Relaxed structures from a DFT study of Al on Ga's site in ZnInGaO4 (R3m); ordered model, neutral

They can include metastable forms, forms that only their symmetry keeps from distorting, and reference structures, such as a clean host or a free molecule. Many lattices were held, and may come from another functional.

A supercell with the defect (1 Al, 8 Ga, 9 In, 36 O and 9 Zn atoms), relaxed in r2SCAN:
63
Lattice="-4.9757 -8.6182 0 -9.9514 0 0 3.3171 -3.8303 -8.603" pbc="T T T"
O 1.659 -4.786 -8.052
O -8.293 -10.532 -8.049
O -4.965 -10.527 -8.044
O -1.668 -10.528 -8.044
O -6.625 -7.652 -8.044
O -3.317 -7.659 -7.982
O -0.009 -7.653 -8.045
O -4.978 -4.796 -8.043
O -1.658 -4.797 -8.045
Ga -11.624 -10.522 -6.077
Ga -8.295 -10.534 -6.076
Ga -4.965 -10.522 -6.076
O -9.956 -9.576 -6.093
O -6.634 -9.576 -6.092
O -3.32 -9.508 -6.079
Ga -9.97 -7.658 -6.076
Ga -6.619 -7.657 -6.076
Al -3.318 -7.661 -6.064
O -8.295 -6.707 -6.096
O -4.918 -6.74 -6.079
O -1.72 -6.739 -6.08
Ga -8.295 -4.789 -6.078
Ga -4.973 -4.805 -6.077
Ga -1.665 -4.805 -6.075
O -6.636 -3.831 -6.092
O -3.319 -3.834 -6.093
O -0.004 -3.831 -6.096
O -3.319 -7.661 -4.162
O -9.955 -7.657 -4.123
O -6.635 -7.657 -4.123
O -8.297 -4.79 -4.121
O -4.978 -4.793 -4.126
O -1.658 -4.792 -4.123
O -6.64 -1.914 -4.126
O -3.319 -1.916 -4.119
O 0.003 -1.917 -4.123
In -13.269 -9.568 -3.058
In -11.617 -6.707 -3.057
In -4.969 -6.707 -3.058
In -6.636 -3.831 -3.056
In -9.953 -9.575 -3.047
In -6.634 -9.575 -3.046
In -8.293 -6.701 -3.043
In -9.95 -3.831 -3.043
In -3.318 -3.831 -3.047
O -11.611 -8.617 -1.985
O -8.293 -8.616 -1.984
O -4.971 -8.615 -1.987
O -9.954 -5.746 -1.982
O -6.629 -5.741 -1.984
O -3.317 -5.747 -1.986
O -8.286 -2.87 -1.984
O -4.98 -2.875 -1.985
O -1.657 -2.873 -1.984
Zn -11.61 -8.619 -0.007
Zn -8.294 -8.615 -0.005
Zn -4.974 -8.615 -0.009
Zn -9.948 -5.742 -0.006
Zn -6.633 -5.72 -0.01
Zn -3.32 -5.742 -0.007
Zn -8.272 -2.881 -0.01
Zn -4.995 -2.882 -0.009
Zn -1.658 -2.872 -0.005

A supercell with the defect (1 Al, 24 Ga, 25 In, 100 O and 25 Zn atoms), relaxed in r2SCAN:
175
Lattice="-8.2929 -4.7879 8.603 0 9.5758 8.603 -8.2929 4.7879 -8.603" pbc="T T T"
Ga -9.953 3.83 -6.078
Ga -6.632 3.83 -6.078
O -8.293 4.788 -6.089
Ga -8.293 6.705 -6.078
O -9.955 3.828 -4.123
O -6.631 3.828 -4.123
O -8.293 6.707 -4.123
In -8.293 4.788 -3.06
In -13.268 1.915 -3.046
In -9.951 1.915 -3.045
In -6.634 1.915 -3.046
In -3.317 1.915 -3.046
In -11.61 4.788 -3.046
In -4.975 4.788 -3.045
In -9.952 7.661 -3.046
In -6.634 7.661 -3.046
In -8.293 10.533 -3.046
O -11.608 2.874 -1.981
O -8.293 2.879 -1.984
O -4.977 2.874 -1.981
O -9.946 5.742 -1.984
O -6.64 5.742 -1.984
O -8.293 8.617 -1.981
Zn -9.948 0.006 -0.007
Zn -6.638 0.006 -0.007
Zn -11.603 2.877 -0.005
Zn -8.293 2.899 -0.011
Zn -4.982 2.877 -0.005
Zn -13.261 5.746 -0.007
Zn -9.929 5.733 -0.011
Zn -6.657 5.733 -0.011
Zn -3.324 5.746 -0.007
Zn -11.606 8.612 -0.007
Zn -8.293 8.611 -0.005
Zn -4.979 8.612 -0.007
O -13.263 1.918 0.555
O -9.938 1.923 0.56
O -6.647 1.923 0.56
O -3.322 1.918 0.555
O -11.596 4.795 0.56
O -8.293 4.788 0.622
O -4.989 4.795 0.56
O -9.951 7.645 0.56
O -6.635 7.645 0.56
O -8.293 10.527 0.555
Ga -11.606 -0.953 2.528
Ga -8.293 -0.955 2.528
Ga -4.98 -0.953 2.528
O -13.267 0.002 2.51
O -9.946 0.012 2.51
O -6.639 0.012 2.51
O -3.319 0.002 2.51
Ga -13.263 1.918 2.528
Ga -9.936 1.933 2.529
Ga -6.649 1.933 2.529
Ga -3.322 1.918 2.528
O -14.924 2.873 2.51
O -11.604 2.876 2.511
O -8.293 2.946 2.526
O -4.981 2.876 2.511
O -1.661 2.873 2.51
Ga -14.921 4.79 2.528
Ga -11.586 4.792 2.529
Al -8.293 4.788 2.539
Ga -4.999 4.792 2.529
Ga -1.664 4.79 2.528
O -13.256 5.744 2.51
O -9.888 5.709 2.526
O -6.697 5.709 2.526
O -3.329 5.744 2.51
Ga -9.943 7.638 2.529
Ga -6.642 7.638 2.529
Ga -13.266 7.66 2.527
Ga -3.319 7.66 2.528
O -11.602 8.608 2.51
O -8.293 8.612 2.511
O -4.983 8.608 2.51
Ga -11.608 10.528 2.528
Ga -8.293 10.528 2.528
Ga -4.977 10.528 2.528
O -9.95 11.489 2.51
O -6.635 11.489 2.51
O -8.293 4.788 4.441
O -11.608 -0.956 4.483
O -8.293 -0.957 4.483
O -4.978 -0.956 4.483
O -13.267 1.916 4.483
O -9.947 1.917 4.48
O -6.639 1.917 4.48
O -3.319 1.916 4.483
O -14.925 4.789 4.483
O -11.606 4.791 4.48
O -4.979 4.791 4.48
O -1.661 4.789 4.483
O -13.268 7.66 4.483
O -9.952 7.656 4.48
O -6.634 7.656 4.48
O -3.318 7.66 4.483
O -11.61 10.531 4.483
O -8.293 10.532 4.483
O -4.976 10.531 4.483
In -8.293 2.882 5.545
In -9.943 5.741 5.545
In -6.642 5.741 5.545
In -8.293 -2.872 5.557
In -9.95 0.002 5.558
In -6.636 0.002 5.558
In -11.608 2.874 5.556
In -4.977 2.874 5.556
In -13.266 5.746 5.558
In -3.32 5.746 5.558
In -14.926 8.618 5.557
In -11.609 8.616 5.558
In -8.293 8.616 5.556
In -4.977 8.616 5.558
In -1.659 8.618 5.557
O -9.952 -1.914 6.621
O -6.634 -1.914 6.621
O -11.61 0.959 6.621
O -8.293 0.964 6.618
O -4.975 0.959 6.62
O -13.268 3.829 6.62
O -9.948 3.832 6.615
O -6.638 3.832 6.615
O -3.318 3.829 6.62
O -14.926 6.702 6.621
O -11.605 6.7 6.618
O -8.293 6.699 6.615
O -4.981 6.7 6.618
O -1.659 6.702 6.621
O -13.267 9.576 6.621
O -9.95 9.576 6.62
O -6.635 9.576 6.62
O -3.318 9.576 6.621
Zn -9.953 -1.913 8.594
Zn -6.632 -1.913 8.594
Zn -8.293 0.959 8.593
Zn -9.95 3.831 8.59
Zn -6.635 3.831 8.59
Zn -14.926 6.701 8.594
Zn -11.609 6.703 8.593
Zn -8.293 6.702 8.59
Zn -4.976 6.703 8.593
Zn -1.659 6.701 8.594
Zn -13.266 9.577 8.594
Zn -3.319 9.577 8.594
O -8.293 -2.872 9.158
O -9.955 0.003 9.159
O -6.631 0.003 9.159
O -11.608 2.874 9.157
O -8.293 2.874 9.159
O -4.977 2.874 9.157
O -13.268 5.741 9.159
O -9.95 5.745 9.159
O -6.635 5.745 9.159
O -3.318 5.741 9.159
O -14.926 8.618 9.158
O -11.606 8.62 9.159
O -8.293 8.616 9.157
O -4.98 8.62 9.159
O -1.659 8.618 9.158
O -8.293 0.956 11.115
Ga -8.293 2.872 11.131
O -9.952 3.83 11.117
O -6.633 3.83 11.117
Ga -9.952 5.746 11.131
Ga -6.633 5.746 11.131
O -11.611 6.704 11.115
O -8.293 6.704 11.117
O -4.974 6.704 11.115
O -8.293 2.872 13.087
O -9.952 5.746 13.087
O -6.633 5.746 13.087
O -8.293 4.788 15.222
Zn -8.293 4.788 17.195

A supercell with the defect (1 Al, 8 Ga, 9 In, 36 O and 9 Zn atoms), relaxed in HSE06:
63
Lattice="-4.9688 -8.6062 0 -9.9376 0 0 3.3125 -3.825 -8.6122" pbc="T T T"
O 1.658 -4.779 -8.052
O -8.281 -10.517 -8.049
O -4.959 -10.513 -8.043
O -1.663 -10.514 -8.044
O -6.616 -7.643 -8.044
O -3.312 -7.649 -7.985
O -0.007 -7.644 -8.045
O -4.969 -4.788 -8.044
O -1.655 -4.789 -8.045
Ga -11.605 -10.508 -6.079
Ga -8.282 -10.52 -6.077
Ga -4.959 -10.508 -6.077
O -9.94 -9.563 -6.091
O -6.625 -9.563 -6.089
O -3.314 -9.499 -6.08
Al -3.313 -7.651 -6.068
Ga -9.953 -7.648 -6.077
Ga -6.61 -7.648 -6.077
O -8.283 -6.697 -6.094
O -4.915 -6.728 -6.08
O -1.713 -6.727 -6.081
Ga -8.282 -4.782 -6.08
Ga -4.964 -4.797 -6.079
Ga -1.662 -4.797 -6.077
O -6.626 -3.826 -6.09
O -3.314 -3.828 -6.091
O -0.003 -3.826 -6.094
O -3.313 -7.65 -4.163
O -9.939 -7.647 -4.124
O -6.625 -7.646 -4.124
O -8.284 -4.783 -4.121
O -4.97 -4.786 -4.126
O -1.654 -4.785 -4.125
O -6.629 -1.912 -4.126
O -3.314 -1.914 -4.119
O 0.004 -1.915 -4.124
In -13.249 -9.555 -3.067
In -9.938 -9.562 -3.055
In -6.623 -9.562 -3.055
In -11.599 -6.697 -3.067
In -8.28 -6.692 -3.052
In -4.962 -6.697 -3.067
In -9.935 -3.826 -3.052
In -6.625 -3.826 -3.062
In -3.312 -3.826 -3.055
O -11.594 -8.604 -2.001
O -8.28 -8.604 -1.997
O -4.962 -8.602 -2.002
O -9.938 -5.738 -1.996
O -6.618 -5.733 -1.996
O -3.31 -5.739 -2.001
O -8.274 -2.865 -1.996
O -4.971 -2.87 -1.996
O -1.653 -2.869 -1.997
Zn -11.593 -8.607 -0.014
Zn -8.281 -8.603 -0.01
Zn -4.966 -8.603 -0.015
Zn -9.934 -5.734 -0.013
Zn -6.623 -5.715 -0.012
Zn -3.314 -5.735 -0.014
Zn -8.262 -2.876 -0.012
Zn -4.985 -2.877 -0.011
Zn -1.654 -2.868 -0.01

A supercell with the defect (1 Al, 8 Ga, 9 In, 36 O and 9 Zn atoms), relaxed in PBEsol:
63
Lattice="-4.9748 -8.6167 0 -9.9497 0 0 3.3166 -3.8296 -8.5971" pbc="T T T"
O -8.291 -10.53 -8.046
O -4.964 -10.525 -8.041
O -1.667 -10.526 -8.041
O -6.623 -7.651 -8.041
O -3.316 -7.658 -7.982
O -0.008 -7.651 -8.042
O -4.976 -4.795 -8.041
O -1.657 -4.796 -8.042
O 1.66 -4.785 -8.049
Ga -11.62 -10.521 -6.072
Ga -8.292 -10.533 -6.071
Ga -4.964 -10.521 -6.071
O -9.953 -9.575 -6.09
O -6.632 -9.575 -6.089
O -3.318 -9.512 -6.075
Ga -9.965 -7.656 -6.071
Ga -6.618 -7.656 -6.071
Al -3.317 -7.66 -6.061
O -8.293 -6.706 -6.093
O -4.921 -6.736 -6.076
O -1.714 -6.735 -6.076
Ga -8.292 -4.789 -6.074
Ga -4.971 -4.803 -6.072
Ga -1.663 -4.803 -6.071
O -6.634 -3.831 -6.088
O -3.317 -3.834 -6.09
O -0.003 -3.831 -6.093
O -3.317 -7.66 -4.155
O -9.952 -7.656 -4.118
O -6.633 -7.656 -4.117
O -8.295 -4.789 -4.116
O -4.976 -4.792 -4.12
O -1.656 -4.791 -4.118
O -6.637 -1.914 -4.12
O -3.318 -1.916 -4.114
O 0.003 -1.917 -4.117
In -13.265 -9.566 -3.054
In -11.614 -6.706 -3.052
In -4.967 -6.705 -3.054
In -6.634 -3.83 -3.052
In -9.95 -9.574 -3.043
In -6.632 -9.574 -3.043
In -8.291 -6.7 -3.04
In -9.948 -3.83 -3.04
In -3.316 -3.831 -3.043
O -11.608 -8.615 -1.982
O -8.29 -8.615 -1.981
O -4.969 -8.614 -1.984
O -9.95 -5.745 -1.979
O -6.626 -5.74 -1.982
O -3.315 -5.746 -1.983
O -8.284 -2.869 -1.982
O -4.977 -2.874 -1.982
O -1.656 -2.872 -1.981
Zn -11.607 -8.617 -0.007
Zn -8.291 -8.613 -0.005
Zn -4.972 -8.613 -0.009
Zn -9.945 -5.74 -0.006
Zn -6.631 -5.721 -0.01
Zn -3.318 -5.741 -0.007
Zn -8.271 -2.88 -0.01
Zn -4.993 -2.881 -0.009
Zn -1.656 -2.871 -0.005
